Relaxed structures from a DFT study of Ge on Mo's site in MoS2 (R3m)

They can include metastable forms and reference structures, such as a clean host or a free molecule. Learned potentials proposed many of the starting structures, and made any amorphous part.

A periodic cell (GeMo15S32, atomic moments summing to 1.7 μB), relaxed in r2SCAN+rVV10:
48
Lattice="6.3508 -3.6667 -6.1949 0 7.3333 -6.1949 6.3508 3.6667 6.1949" pbc="T T T"
S 4.767 0.969 -7.772
S 7.941 0.969 -7.772
S 3.204 3.651 -7.773
S 6.354 -1.727 -7.733
S 6.353 3.681 -7.749
S 1.615 6.377 -7.714
S 11.093 6.377 -7.715
Ge 6.354 -3.65 -6.197
Mo 4.748 -0.814 -6.201
Mo 7.962 -0.814 -6.201
Mo 3.195 1.847 -6.198
Mo 6.355 1.85 -6.198
Mo 9.515 1.848 -6.198
Mo 4.766 4.585 -6.197
Mo 7.944 4.585 -6.197
Mo 3.26 7.301 -6.197
Mo 6.355 7.325 -6.197
Mo 9.449 7.301 -6.199
S 6.355 -1.728 -4.671
S 1.617 6.375 -4.679
S 11.09 6.374 -4.679
S 4.767 0.966 -4.623
S 7.942 0.967 -4.623
S 3.204 3.65 -4.62
S 6.354 3.68 -4.644
S 9.505 3.65 -4.621
S 4.791 6.406 -4.621
S 7.919 6.406 -4.622
S 4.79 -0.926 -1.576
S 7.918 -0.926 -1.576
S 6.353 1.835 -1.556
S 4.762 4.579 -1.553
S 7.946 4.579 -1.553
S 3.152 7.318 -1.579
S 3.165 1.829 -1.542
S 9.542 1.829 -1.543
S 6.354 7.316 -1.549
Mo 4.767 2.747 -0.002
Mo 7.943 2.747 -0.002
Mo 6.355 5.489 -0.001
Mo 4.726 8.169 -0.004
Mo 7.983 8.17 -0.003
S 3.166 1.83 1.537
S 9.544 1.83 1.536
S 6.354 7.318 1.542
S 6.355 1.834 1.553
S 4.761 4.577 1.553
S 7.948 4.577 1.553

A periodic cell (GeMo15S32, charge +2), relaxed in r2SCAN+rVV10:
48
Lattice="6.3508 -3.6667 -6.1949 0 7.3333 -6.1949 6.3508 3.6667 6.1949" pbc="T T T"
S 4.76 0.98 -7.77
S 7.948 0.98 -7.77
S 6.356 -1.714 -7.735
S 6.352 3.682 -7.743
S 1.617 6.38 -7.712
S 11.09 6.38 -7.718
Ge 6.354 -3.621 -6.184
Mo 4.752 -0.796 -6.205
Mo 7.958 -0.795 -6.204
Mo 3.178 1.842 -6.196
Mo 6.355 1.848 -6.194
Mo 1.64 4.501 -6.195
Mo 4.758 4.589 -6.193
Mo 7.951 4.589 -6.195
Mo 3.273 7.284 -6.2
Mo 9.436 7.283 -6.208
S 6.355 -1.712 -4.67
S 1.629 6.375 -4.671
S 11.081 6.373 -4.677
S 4.758 0.972 -4.623
S 7.951 0.974 -4.623
S 3.199 3.646 -4.613
S 9.51 3.647 -4.614
S 6.355 3.683 -4.643
S 4.795 6.405 -4.612
S 7.918 6.406 -4.615
S 4.794 -0.932 -1.583
S 7.911 -0.933 -1.585
S 6.353 1.835 -1.56
S 4.768 4.571 -1.558
S 7.939 4.572 -1.558
S 3.156 7.314 -1.582
S 9.55 7.315 -1.579
S 3.157 1.818 -1.545
S 9.551 1.82 -1.549
S 6.355 7.319 -1.549
Mo 6.355 -0.002 -0.002
Mo 4.761 2.741 -0.005
Mo 7.95 2.741 -0.006
Mo 3.181 5.51 -0.002
Mo 6.354 5.494 -0.001
Mo 4.717 8.168 -0.004
S 3.158 1.822 1.532
S 9.553 1.819 1.528
S 6.353 7.319 1.546
S 6.356 1.837 1.552
S 4.768 4.568 1.556
S 7.941 4.567 1.555

A periodic cell (GeMo15S32, charge +2, atomic moments summing to 1.7 μB), relaxed in r2SCAN+rVV10:
48
Lattice="6.3508 -3.6667 -6.1949 0 7.3333 -6.1949 6.3508 3.6667 6.1949" pbc="T T T"
S 4.762 0.963 -7.769
S 6.354 -1.744 -7.735
S 6.353 3.679 -7.743
S 1.626 6.386 -7.723
S 11.078 6.385 -7.725
Ge 6.353 -3.653 -6.185
Mo 4.746 -0.825 -6.202
Mo 7.968 -0.828 -6.202
Mo 3.179 1.833 -6.196
Mo 6.356 1.842 -6.194
Mo 1.659 4.519 -6.195
Mo 11.049 4.515 -6.198
Mo 4.758 4.586 -6.195
Mo 7.951 4.586 -6.196
Mo 3.274 7.321 -6.201
Mo 9.429 7.316 -6.204
S 6.354 -1.748 -4.669
S 1.638 6.382 -4.661
S 11.066 6.379 -4.664
S 4.761 0.957 -4.623
S 7.95 0.956 -4.623
S 3.202 3.644 -4.618
S 9.506 3.643 -4.618
S 6.354 3.681 -4.646
S 4.792 6.411 -4.62
S 7.916 6.409 -4.619
S 4.791 -0.926 -1.577
S 7.913 -0.929 -1.581
S 3.17 1.827 -1.557
S 6.355 1.841 -1.564
S 9.542 1.825 -1.557
S 1.596 4.628 -1.575
S 4.772 4.578 -1.561
S 7.937 4.578 -1.561
S 3.154 7.311 -1.578
S 9.551 7.313 -1.575
S 6.354 7.341 -1.545
Mo 6.357 0.004 -0.003
Mo 4.763 2.744 -0.006
Mo 7.95 2.743 -0.006
Mo 3.179 5.5 -0.002
Mo 6.356 5.499 -0.003
S 3.172 1.831 1.544
S 9.542 1.826 1.541
S 6.353 7.34 1.541
S 6.356 1.841 1.554
S 4.774 4.575 1.555
S 7.936 4.574 1.555

A periodic cell (GeMo15S32, charge -2), relaxed in r2SCAN+rVV10:
48
Lattice="6.3508 -3.6667 -6.1949 0 7.3333 -6.1949 6.3508 3.6667 6.1949" pbc="T T T"
S 6.35 3.669 -7.769
S 6.352 -1.768 -7.726
S 1.629 6.383 -7.719
S 11.072 6.382 -7.721
Mo 4.729 -0.839 -6.211
Mo 3.207 1.846 -6.213
Mo 6.352 1.839 -6.215
Mo 9.497 1.846 -6.213
Mo 1.642 4.511 -6.212
Mo 4.773 4.579 -6.214
Mo 7.931 4.579 -6.214
Mo 3.258 7.322 -6.208
Mo 6.352 7.305 -6.211
Mo 9.445 7.323 -6.21
S 6.352 -1.768 -4.699
S 6.351 3.668 -4.658
S 1.629 6.382 -4.702
S 11.072 6.381 -4.702
S 4.77 0.95 -4.635
S 7.933 0.951 -4.635
S 3.211 3.649 -4.639
S 9.492 3.649 -4.639
S 4.79 6.404 -4.641
S 7.914 6.403 -4.641
S 4.788 -0.927 -1.585
S 7.914 -0.927 -1.585
S 3.177 1.831 -1.555
S 6.35 1.829 -1.56
S 9.524 1.83 -1.556
S 1.583 4.616 -1.594
S 4.756 4.585 -1.563
S 7.945 4.586 -1.563
S 11.119 4.615 -1.594
S 3.141 7.317 -1.592
S 6.351 7.331 -1.557
S 9.56 7.317 -1.591
Mo 4.762 2.749 -0.013
Mo 7.942 2.749 -0.014
Mo 1.624 2.829 -0.015
Mo 6.352 5.497 -0.015
Mo 4.71 8.177 -0.018
S 3.178 1.831 1.529
S 6.352 1.828 1.533
S 9.525 1.83 1.527
S 4.755 4.586 1.536
S 7.948 4.586 1.535
S 6.351 7.332 1.522
Ge 6.351 3.671 6.177

A periodic cell (GeMo15S32, charge -4), relaxed in r2SCAN+rVV10:
48
Lattice="6.3508 -3.6667 -6.1949 0 7.3333 -6.1949 6.3508 3.6667 6.1949" pbc="T T T"
S 6.345 -1.729 -7.757
S 4.773 0.945 -7.764
S 7.916 0.945 -7.764
S 3.201 3.661 -7.754
S 6.344 3.668 -7.774
S 9.487 3.663 -7.754
S 1.692 6.36 -7.77
S 4.785 6.397 -7.753
S 7.904 6.394 -7.754
S 10.997 6.358 -7.771
Mo 4.742 -0.843 -6.185
Mo 7.947 -0.845 -6.185
Mo 3.202 1.847 -6.194
Mo 9.487 1.848 -6.194
Mo 6.344 1.852 -6.193
Mo 1.623 4.535 -6.191
Mo 11.066 4.533 -6.191
Mo 4.782 4.569 -6.189
Mo 7.907 4.568 -6.189
Mo 3.245 7.307 -6.184
Mo 6.345 7.305 -6.187
Mo 9.442 7.304 -6.185
S 6.345 -1.708 -4.607
S 4.772 0.954 -4.616
S 7.917 0.953 -4.617
S 3.199 3.657 -4.627
S 6.344 3.667 -4.61
S 9.489 3.656 -4.625
S 1.702 6.347 -4.591
S 4.788 6.395 -4.62
S 7.899 6.393 -4.619
S 10.992 6.35 -4.593
S 3.156 1.822 -1.528
S 6.345 1.817 -1.542
S 9.533 1.82 -1.527
S 4.751 4.582 -1.542
S 7.939 4.581 -1.543
S 6.344 7.344 -1.543
Mo 4.759 2.743 0.006
Mo 7.931 2.743 0.007
Mo 6.345 5.497 0.004
Ge 6.346 10.956 0.013
S 3.159 1.824 1.542
S 9.532 1.822 1.541
S 6.345 7.344 1.55
S 6.345 1.823 1.559
S 4.751 4.586 1.552
S 7.94 4.586 1.553

A periodic cell (GeMo15S32, charge -3, atomic moments summing to 0.7 μB), relaxed in r2SCAN+rVV10:
48
Lattice="6.3508 -3.6667 -6.1949 0 7.3333 -6.1949 6.3508 3.6667 6.1949" pbc="T T T"
S 6.349 -1.753 -7.752
S 6.349 3.67 -7.778
S 9.495 3.657 -7.779
S 1.654 6.375 -7.754
S 11.044 6.375 -7.755
Mo 4.737 -0.844 -6.209
Mo 7.964 -0.845 -6.208
Mo 3.205 1.847 -6.213
Mo 6.35 1.844 -6.214
Mo 9.496 1.847 -6.212
Mo 1.633 4.524 -6.211
Mo 11.068 4.524 -6.21
Mo 4.777 4.576 -6.212
Mo 7.924 4.576 -6.211
Mo 3.25 7.317 -6.206
Mo 6.351 7.306 -6.209
Mo 9.45 7.317 -6.207
S 6.349 -1.744 -4.663
S 1.658 6.369 -4.657
S 11.043 6.371 -4.659
S 4.771 0.951 -4.638
S 7.929 0.95 -4.637
S 3.205 3.653 -4.643
S 6.35 3.669 -4.647
S 9.495 3.653 -4.641
S 4.789 6.402 -4.641
S 7.911 6.401 -4.64
S 4.786 -0.928 -1.581
S 7.913 -0.93 -1.581
S 3.169 1.828 -1.553
S 6.349 1.826 -1.561
S 9.529 1.827 -1.553
S 1.578 4.613 -1.589
S 4.756 4.584 -1.562
S 7.942 4.584 -1.563
S 11.122 4.613 -1.59
S 6.348 7.338 -1.559
S 9.555 7.324 -1.585
Mo 4.762 2.746 -0.013
Mo 7.939 2.747 -0.014
Mo 6.351 5.497 -0.014
Ge 6.353 10.987 -0.014
S 3.17 1.828 1.527
S 6.35 1.827 1.537
S 9.53 1.828 1.526
S 4.756 4.585 1.535
S 7.945 4.585 1.535
S 6.35 7.337 1.527

A periodic cell (GeMo15S32, charge -1, atomic moments summing to 0.9 μB), relaxed in r2SCAN+rVV10:
48
Lattice="6.3508 -3.6667 -6.1949 0 7.3333 -6.1949 6.3508 3.6667 6.1949" pbc="T T T"
S 4.771 0.958 -7.771
S 7.938 0.957 -7.772
S 3.218 3.648 -7.778
S 9.488 3.647 -7.778
S 6.353 3.679 -7.75
S 6.355 -1.747 -7.719
S 1.62 6.373 -7.709
S 11.086 6.371 -7.709
Mo 4.743 -0.834 -6.199
Mo 7.971 -0.836 -6.199
Mo 3.206 1.849 -6.198
Mo 6.355 1.847 -6.199
Mo 9.503 1.848 -6.198
Mo 1.664 4.509 -6.198
Mo 11.044 4.507 -6.199
Mo 4.767 4.585 -6.198
Mo 7.942 4.585 -6.198
Mo 6.356 7.309 -6.197
Mo 9.442 7.328 -6.198
S 6.355 -1.75 -4.683
S 1.622 6.371 -4.685
S 11.082 6.368 -4.685
S 4.772 0.957 -4.624
S 7.938 0.956 -4.624
S 3.218 3.647 -4.617
S 9.49 3.646 -4.617
S 6.354 3.679 -4.645
S 4.787 6.41 -4.625
S 7.921 6.409 -4.623
S 4.786 -0.922 -1.573
S 7.92 -0.924 -1.575
S 3.178 1.833 -1.549
S 6.354 1.833 -1.544
S 9.533 1.831 -1.548
S 4.761 4.589 -1.549
S 7.948 4.589 -1.549
S 6.354 7.337 -1.538
Ge 0.003 0.004 -0.004
Mo 3.264 0 -0.003
Mo 4.761 2.753 -0.001
Mo 7.951 2.753 -0.002
Mo 6.355 5.5 0
S 3.179 1.833 1.545
S 6.355 1.832 1.542
S 9.533 1.831 1.542
S 4.759 4.588 1.55
S 7.95 4.587 1.549
S 6.354 7.34 1.531

A periodic cell (GeMo15S32, charge +1, atomic moments summing to 0.9 μB), relaxed in r2SCAN+rVV10:
48
Lattice="6.3508 -3.6667 -6.1949 0 7.3333 -6.1949 6.3508 3.6667 6.1949" pbc="T T T"
S 4.764 0.961 -7.768
S 7.944 0.961 -7.769
S 3.208 3.649 -7.773
S 6.354 -1.748 -7.732
S 6.353 3.678 -7.746
S 1.627 6.382 -7.722
S 11.081 6.384 -7.723
Mo 4.744 -0.829 -6.201
Mo 7.966 -0.829 -6.201
Mo 3.186 1.84 -6.196
Mo 6.355 1.845 -6.196
Mo 9.524 1.84 -6.197
Mo 1.658 4.514 -6.197
Mo 11.051 4.513 -6.198
Mo 4.767 4.591 -6.196
Mo 7.943 4.591 -6.196
Mo 3.271 7.314 -6.2
Mo 6.355 7.326 -6.197
Mo 9.437 7.314 -6.201
S 6.354 -1.754 -4.674
S 1.632 6.381 -4.671
S 11.075 6.38 -4.671
S 4.764 0.957 -4.624
S 7.946 0.957 -4.625
S 3.208 3.648 -4.618
S 9.501 3.648 -4.619
S 6.355 3.678 -4.644
S 4.792 6.411 -4.618
S 7.917 6.41 -4.618
S 4.793 -0.925 -1.579
S 7.914 -0.925 -1.58
S 6.354 1.836 -1.559
S 4.768 4.581 -1.558
S 7.941 4.582 -1.558
S 3.148 7.316 -1.579
S 3.176 1.831 -1.55
S 9.532 1.831 -1.55
S 6.354 7.334 -1.542
Ge 0.003 0.006 -0.003
Mo 4.77 2.751 -0.003
Mo 7.941 2.751 -0.003
Mo 6.355 5.494 -0.001
S 3.176 1.831 1.54
S 9.533 1.83 1.539
S 6.354 7.336 1.538
S 6.355 1.835 1.555
S 4.767 4.579 1.557
S 7.942 4.579 1.558

A periodic cell (GeMo15S32, charge +1, atomic moments summing to 2.6 μB), relaxed in r2SCAN+rVV10:
48
Lattice="6.3508 -3.6667 -6.1949 0 7.3333 -6.1949 6.3508 3.6667 6.1949" pbc="T T T"
S 4.763 0.957 -7.771
S 3.203 3.65 -7.768
S 6.354 -1.756 -7.734
S 6.353 3.672 -7.749
S 1.634 6.391 -7.726
S 11.074 6.391 -7.727
Ge 6.354 -3.656 -6.197
Mo 4.74 -0.829 -6.199
Mo 7.97 -0.829 -6.199
Mo 3.186 1.835 -6.197
Mo 6.355 1.841 -6.197
Mo 1.65 4.521 -6.197
Mo 11.059 4.521 -6.198
Mo 4.771 4.584 -6.196
Mo 7.939 4.584 -6.197
Mo 3.266 7.313 -6.198
Mo 9.444 7.313 -6.199
S 6.355 -1.762 -4.67
S 1.638 6.389 -4.666
S 11.069 6.387 -4.665
S 4.763 0.954 -4.622
S 7.946 0.954 -4.622
S 3.203 3.648 -4.624
S 9.506 3.648 -4.624
S 6.355 3.672 -4.643
S 4.795 6.409 -4.622
S 7.915 6.409 -4.622
S 4.793 -0.925 -1.576
S 7.915 -0.925 -1.576
S 6.354 1.836 -1.566
S 1.594 4.624 -1.577
S 4.769 4.58 -1.56
S 7.939 4.58 -1.56
S 3.154 7.316 -1.574
S 3.173 1.836 -1.547
S 9.534 1.836 -1.547
S 6.354 7.335 -1.547
Mo 6.355 0 -0.003
Mo 4.777 2.748 -0.003
Mo 7.933 2.748 -0.003
Mo 3.173 5.502 -0.003
Mo 6.355 5.494 -0.003
S 3.174 1.837 1.541
S 9.535 1.836 1.541
S 6.354 7.335 1.54
S 6.355 1.836 1.56
S 4.771 4.579 1.556
S 7.938 4.579 1.556

A periodic cell (GeMo31S64, charge -1, atomic moments summing to 0.9 μB), relaxed in r2SCAN+rVV10:
96
Lattice="-12.7017 0 0 -6.3508 -11 0 -6.3508 -3.6667 12.3898" pbc="T T T"
Mo -14.295 -8.248 0.001
Mo -11.109 -8.245 0.001
Mo -7.957 -8.173 -0.001
Mo -4.737 -8.185 0.001
Mo -12.7 -5.496 0.002
Mo -9.5 -5.484 0
Mo -6.351 -5.492 0
Mo -3.201 -5.486 0
Mo -11.052 -2.812 0.001
Mo -7.934 -2.753 0
Mo -4.768 -2.753 0
Mo -1.652 -2.815 0.001
Ge -12.7 -0.002 0.001
Mo -9.45 0 0.001
Mo -6.351 -0.022 0
Mo -3.26 -0.008 0.001
S -15.878 -9.168 1.548
S -12.701 -9.169 1.547
S -9.523 -9.17 1.543
S -6.356 -9.11 1.521
S -14.293 -6.412 1.548
S -11.108 -6.412 1.55
S -12.704 -3.659 1.54
S -11.085 -0.955 1.519
S -1.618 -0.95 1.518
S -7.938 -6.385 1.571
S -4.762 -6.392 1.568
S -9.495 -3.684 1.575
S -6.35 -3.665 1.554
S -3.204 -3.686 1.575
S -7.919 -0.927 1.569
S -4.787 -0.929 1.571
S -19.053 -10.999 4.639
S -15.877 -11.001 4.639
S -12.701 -11.001 4.639
S -9.526 -11.001 4.639
S -17.465 -8.248 4.639
S -14.29 -8.249 4.636
S -11.112 -8.25 4.636
S -7.938 -8.248 4.639
S -15.878 -5.499 4.639
S -12.701 -5.497 4.636
S -9.525 -5.499 4.64
S -6.351 -5.499 4.642
S -14.291 -2.749 4.639
S -11.112 -2.749 4.64
S -7.938 -2.75 4.643
S -4.764 -2.75 4.643
Mo -12.703 -12.832 6.196
Mo -17.465 -10.082 6.193
Mo -14.29 -10.082 6.192
Mo -11.115 -10.082 6.193
Mo -7.94 -10.082 6.194
Mo -15.877 -7.332 6.193
Mo -12.702 -7.333 6.19
Mo -9.527 -7.332 6.194
Mo -6.351 -7.332 6.195
Mo -14.29 -4.583 6.193
Mo -11.114 -4.583 6.194
Mo -7.94 -4.583 6.196
Mo -4.763 -4.583 6.196
Mo -12.702 -1.833 6.193
Mo -9.527 -1.832 6.195
Mo -3.176 -1.832 6.195
S -19.053 -10.999 7.748
S -15.877 -10.999 7.75
S -9.527 -10.999 7.75
S -17.464 -8.249 7.75
S -14.288 -8.249 7.746
S -11.115 -8.249 7.747
S -12.702 -5.501 7.747
S -14.289 -2.75 7.749
S -12.702 -10.999 7.75
S -7.939 -8.249 7.75
S -15.877 -5.5 7.751
S -9.526 -5.5 7.752
S -6.351 -5.5 7.752
S -11.115 -2.75 7.75
S -7.939 -2.75 7.753
S -4.763 -2.75 7.753
S -22.227 -12.835 10.844
S -19.052 -12.835 10.846
S -15.875 -12.837 10.848
S -20.642 -10.08 10.845
S -17.459 -10.079 10.843
S -14.289 -10.052 10.82
S -11.112 -10.06 10.824
S -9.554 -7.352 10.817
S -15.847 -7.35 10.816
S -12.701 -7.331 10.837
S -14.27 -4.592 10.823
S -11.136 -4.595 10.821
S -12.706 -12.776 10.87
S -19.054 -7.328 10.853
S -17.438 -4.62 10.875
S -7.965 -4.614 10.877

A periodic cell (GeMo31S64, atomic moments summing to 1.7 μB), relaxed in r2SCAN+rVV10:
96
Lattice="-12.7017 0 0 -6.3508 -11 0 -6.3508 -3.6667 12.3898" pbc="T T T"
Ge -6.351 -10.992 0.002
Mo -14.289 -8.247 0
Mo -11.114 -8.247 -0.001
Mo -12.703 -5.508 0
Mo -9.512 -5.487 -0.001
Mo -3.187 -5.486 -0.001
Mo -14.321 -2.825 -0.001
Mo -11.084 -2.822 -0.001
Mo -7.937 -2.745 -0.001
Mo -4.763 -2.744 -0.001
Mo -9.449 -0.021 -0.001
Mo -6.351 -0.002 -0.001
S -15.889 -9.168 1.539
S -9.514 -9.168 1.537
S -6.353 -9.075 1.525
S -12.703 -3.682 1.549
S -11.091 -0.944 1.518
S -1.61 -0.942 1.516
S -12.702 -9.16 1.556
S -14.295 -6.418 1.554
S -11.11 -6.417 1.554
S -7.94 -6.365 1.574
S -4.761 -6.368 1.574
S -9.507 -3.677 1.57
S -6.351 -3.654 1.553
S -3.195 -3.677 1.571
S -7.915 -0.925 1.572
S -4.789 -0.925 1.573
S -19.053 -10.994 4.64
S -15.878 -10.996 4.64
S -12.702 -10.995 4.641
S -9.526 -10.996 4.64
S -17.466 -8.244 4.64
S -14.292 -8.245 4.639
S -11.112 -8.245 4.64
S -7.938 -8.244 4.64
S -15.878 -5.494 4.642
S -12.702 -5.493 4.64
S -9.526 -5.494 4.642
S -6.351 -5.494 4.643
S -14.29 -2.743 4.641
S -11.114 -2.743 4.64
S -7.938 -2.744 4.643
S -4.764 -2.744 4.643
Mo -19.053 -12.827 6.195
Mo -15.877 -12.828 6.195
Mo -12.702 -12.828 6.197
Mo -9.527 -12.828 6.196
Mo -17.465 -10.078 6.194
Mo -14.29 -10.079 6.194
Mo -11.114 -10.079 6.194
Mo -7.939 -10.078 6.195
Mo -15.878 -7.327 6.195
Mo -12.702 -7.328 6.191
Mo -9.526 -7.328 6.195
Mo -6.351 -7.328 6.195
Mo -14.29 -4.577 6.194
Mo -11.114 -4.577 6.194
Mo -7.939 -4.577 6.196
Mo -4.764 -4.577 6.197
S -19.053 -10.994 7.749
S -15.877 -10.994 7.75
S -12.702 -10.994 7.75
S -17.465 -8.245 7.75
S -14.289 -8.244 7.746
S -11.115 -8.244 7.746
S -7.939 -8.245 7.75
S -12.702 -5.495 7.746
S -9.526 -5.494 7.75
S -9.527 -10.994 7.75
S -15.878 -5.494 7.75
S -6.351 -5.495 7.751
S -14.29 -2.744 7.75
S -11.114 -2.744 7.75
S -7.939 -2.744 7.752
S -4.764 -2.744 7.752
S -22.239 -12.834 10.849
S -19.053 -12.826 10.834
S -15.866 -12.834 10.85
S -20.645 -10.084 10.836
S -17.461 -10.083 10.837
S -14.291 -10.031 10.813
S -11.111 -10.034 10.814
S -19.053 -7.35 10.841
S -15.859 -7.343 10.819
S -12.701 -7.32 10.835
S -9.546 -7.343 10.818
S -14.266 -4.591 10.817
S -11.14 -4.592 10.816
S -12.704 -12.744 10.863
S -17.444 -4.609 10.874
S -7.958 -4.606 10.874
Mo -14.308 -11.807 12.387
Mo -11.093 -11.809 12.387
Mo -12.7 -9.148 12.388
Mo -9.606 -3.691 12.388

A periodic cell (GeMo31S64, charge -2), relaxed in r2SCAN+rVV10:
96
Lattice="-12.7017 0 0 -6.3508 -11 0 -6.3508 -3.6667 12.3898" pbc="T T T"
Ge -6.349 -10.996 0.003
Mo -14.29 -8.249 0.006
Mo -11.115 -8.248 0.005
Mo -7.976 -8.171 0.005
Mo -4.729 -8.173 0.005
Mo -12.702 -5.5 0.006
Mo -9.501 -5.483 0.003
Mo -6.351 -5.492 0.003
Mo -3.201 -5.485 0.003
Mo -11.066 -2.819 0.005
Mo -7.932 -2.752 0.003
Mo -4.772 -2.753 0.003
Mo -1.637 -2.818 0.005
Mo -9.445 -0.007 0.005
Mo -6.353 -0.026 0.003
Mo -3.26 -0.007 0.005
S -15.878 -9.166 1.546
S -9.529 -9.167 1.546
S -6.355 -9.123 1.511
S -12.703 -3.668 1.547
S -11.08 -0.94 1.511
S -1.62 -0.934 1.509
S -12.703 -9.172 1.553
S -14.295 -6.413 1.553
S -11.109 -6.412 1.554
S -7.938 -6.383 1.577
S -4.762 -6.387 1.575
S -9.498 -3.68 1.577
S -6.351 -3.666 1.557
S -3.201 -3.682 1.573
S -7.913 -0.929 1.575
S -4.791 -0.929 1.573
S -19.053 -10.999 4.636
S -15.878 -11.001 4.637
S -12.701 -11 4.639
S -9.525 -11.001 4.637
S -17.466 -8.249 4.636
S -14.29 -8.25 4.636
S -11.113 -8.25 4.636
S -7.938 -8.249 4.638
S -15.878 -5.499 4.638
S -12.702 -5.498 4.636
S -9.526 -5.499 4.64
S -6.351 -5.498 4.641
S -14.29 -2.748 4.637
S -11.113 -2.748 4.638
S -7.938 -2.749 4.642
S -4.763 -2.749 4.642
Mo -17.466 -10.083 6.192
Mo -14.29 -10.083 6.192
Mo -11.114 -10.083 6.192
Mo -7.94 -10.082 6.192
Mo -15.878 -7.332 6.192
Mo -12.702 -7.333 6.19
Mo -9.527 -7.332 6.193
Mo -6.352 -7.332 6.194
Mo -14.291 -4.582 6.192
Mo -11.114 -4.582 6.193
Mo -7.94 -4.582 6.196
Mo -4.763 -4.583 6.196
Mo -12.702 -1.832 6.193
Mo -9.527 -1.832 6.194
Mo -6.352 -1.832 6.195
Mo -3.176 -1.832 6.194
S -19.053 -10.999 7.748
S -15.878 -10.999 7.75
S -9.527 -10.999 7.75
S -17.465 -8.25 7.749
S -14.289 -8.249 7.746
S -11.115 -8.249 7.747
S -7.939 -8.25 7.75
S -12.702 -5.501 7.746
S -14.29 -2.75 7.749
S -12.702 -11 7.751
S -15.878 -5.499 7.751
S -9.526 -5.499 7.752
S -6.351 -5.5 7.753
S -11.115 -2.749 7.75
S -7.939 -2.749 7.754
S -4.764 -2.749 7.753
S -19.053 -12.837 10.847
S -20.644 -10.081 10.847
S -17.46 -10.08 10.847
S -14.289 -10.052 10.821
S -11.112 -10.056 10.823
S -15.85 -7.346 10.821
S -12.702 -7.333 10.839
S -9.55 -7.348 10.824
S -14.265 -4.595 10.823
S -11.14 -4.595 10.824
S -22.226 -12.832 10.854
S -15.881 -12.833 10.854
S -12.705 -12.791 10.888
S -19.054 -7.336 10.854
S -17.431 -4.606 10.888
S -7.969 -4.6 10.891

A periodic cell (GeMo31S64, charge -1, atomic moments summing to 0.8 μB), relaxed in r2SCAN+rVV10:
96
Lattice="-12.7017 0 0 -6.3508 -11 0 -6.3508 -3.6667 12.3898" pbc="T T T"
Mo -9.608 -10.999 0.002
Mo -14.294 -8.25 0.002
Mo -11.113 -8.252 0.002
Mo -7.986 -8.18 0.002
Mo -4.736 -8.163 0.001
Mo -12.705 -5.494 0.002
Mo -9.504 -5.487 0.001
Mo -6.351 -5.498 0.001
Mo -3.196 -5.488 0.001
Mo -11.055 -2.826 0.002
Mo -1.646 -2.814 0.002
Mo -7.936 -2.75 0.001
Mo -4.767 -2.75 0.001
Ge -12.698 -0.003 0.003
Mo -9.43 -0.017 0.002
Mo -6.35 -0.026 0.001
S -15.881 -9.17 1.542
S -12.704 -9.171 1.55
S -6.348 -9.123 1.513
S -11.111 -6.412 1.549
S -12.7 -3.661 1.544
S -11.067 -0.941 1.514
S -1.628 -0.94 1.513
S -9.531 -9.164 1.55
S -14.295 -6.413 1.552
S -7.939 -6.39 1.572
S -4.764 -6.382 1.575
S -9.494 -3.684 1.577
S -6.351 -3.666 1.553
S -3.206 -3.682 1.574
S -7.907 -0.934 1.578
S -4.788 -0.929 1.574
S -19.053 -10.999 4.638
S -15.878 -11 4.638
S -12.702 -11 4.639
S -9.526 -11 4.639
S -14.291 -8.251 4.636
S -11.113 -8.25 4.637
S -17.467 -8.25 4.638
S -7.938 -8.25 4.638
S -15.878 -5.499 4.639
S -12.702 -5.497 4.636
S -9.526 -5.499 4.639
S -6.351 -5.499 4.641
S -14.29 -2.748 4.638
S -11.114 -2.748 4.638
S -7.938 -2.749 4.641
S -4.764 -2.749 4.641
Mo -17.465 -10.083 6.193
Mo -14.289 -10.084 6.193
Mo -11.114 -10.083 6.193
Mo -7.939 -10.083 6.194
Mo -15.878 -7.333 6.192
Mo -12.702 -7.333 6.189
Mo -9.526 -7.332 6.192
Mo -6.351 -7.333 6.194
Mo -14.29 -4.582 6.192
Mo -11.113 -4.582 6.193
Mo -7.939 -4.583 6.195
Mo -4.763 -4.583 6.195
Mo -12.702 -1.832 6.193
Mo -9.526 -1.833 6.194
Mo -6.351 -1.833 6.196
Mo -3.176 -1.833 6.194
S -19.053 -10.999 7.749
S -15.877 -10.999 7.749
S -12.702 -11 7.749
S -9.527 -10.999 7.75
S -17.465 -8.249 7.749
S -14.289 -8.249 7.745
S -11.115 -8.248 7.745
S -7.939 -8.249 7.749
S -15.878 -5.499 7.748
S -12.702 -5.5 7.745
S -9.526 -5.499 7.749
S -14.29 -2.75 7.749
S -11.114 -2.75 7.749
S -6.351 -5.499 7.751
S -7.939 -2.749 7.752
S -4.763 -2.75 7.752
S -19.055 -12.837 10.845
S -15.883 -12.83 10.843
S -20.645 -10.08 10.843
S -17.463 -10.079 10.845
S -14.289 -10.057 10.82
S -11.115 -10.049 10.817
S -15.846 -7.35 10.816
S -12.702 -7.333 10.839
S -9.556 -7.348 10.82
S -14.258 -4.6 10.815
S -11.138 -4.595 10.82
S -22.231 -12.836 10.852
S -12.699 -12.791 10.881
S -19.051 -7.328 10.85
S -17.42 -4.606 10.881
S -7.977 -4.606 10.882
